Monoclinic MoPdSe4 from first principles

MoPdSe4 was derived from PdSe2 (Pa-3) by replacing 50% of the Pd by Mo in an ordered pattern.

Structure relaxed by r2SCAN in our DFT code. Relaxed separately: the hybrid HSE06 (our DFT code), PBEsol (our DFT code) and the machine-learned potential SevenNet-l3i5.

Computing times, on virtual CPUs of a shared AMD EPYC server
Method | k-points | One run
r2SCAN (our DFT code) | 5×5×5 | 89 s on 1 CPU
r2SCAN (VASP) | 5×5×5 | not given
PBEsol (our DFT code) | 5×5×5 | 74 s on 1 CPU
revTPSS (VASP) | 5×5×5 | not given
HSE06 (our DFT code) | 5×5×5 | 65 s on 8 CPUs
SevenNet-l3i5 | n/a | under 1 s on 1 CPU
One run is the wall time to compute the 12-atom cell from scratch, at fixed geometry with those k-points, plus any analysis of its bands, orbitals and charges, which differs between methods.

HSE06 tends to make a metal's bands too wide and its moments too large, so a GGA is often nearer to measurement. The density of states is a broadened average over interpolated bands, and can be 20% or more from the value at the Fermi level itself. A review of the runs doubts the density of states, volume per atom and formation energy from r2SCAN (our DFT code) and HSE06 (our DFT code), as a missing or small moment may come from starting with too little spin, or none.

The crystal is monoclinic (P21/c). Its primitive cell in POSCAR format:
MoPdSe4
1.0
6.2191 0.0014 0
0.0021 6.1153 0
0 0 6.1962
Se Mo Pd
8 2 2
Direct
0.3894 0.3725 0.3826
0.6106 0.6275 0.6174
0.1106 0.6275 0.8826
0.8894 0.3725 0.1174
0.8664 0.1121 0.63
0.1336 0.8879 0.37
0.6336 0.8879 0.13
0.3664 0.1121 0.87
0 0 0
0.5 0 0.5
0.5 0.5 0
0 0.5 0.5

Property | r2SCAN | HSE06 | PBEsol | SevenNet-l3i5
Formation energy (eV/atom) | −0.317 | −0.279 | −0.323 | −0.265
Volume per atom (Å³) | 19.64 | 19.20 | 18.98 | 20.27
Bulk modulus (GPa) | n/a | n/a | n/a | 99
Density of states within 0.4 eV of E_F (states/eV per atom) | 0.57 | 0.43 | 0.57 | n/a

It has no band gap in r2SCAN, and the states at the Fermi level are mainly Mo d and Se p. It has none in HSE06 either.

At 0 K, SevenNet-l3i5 finds no imaginary vibration at the zone centre.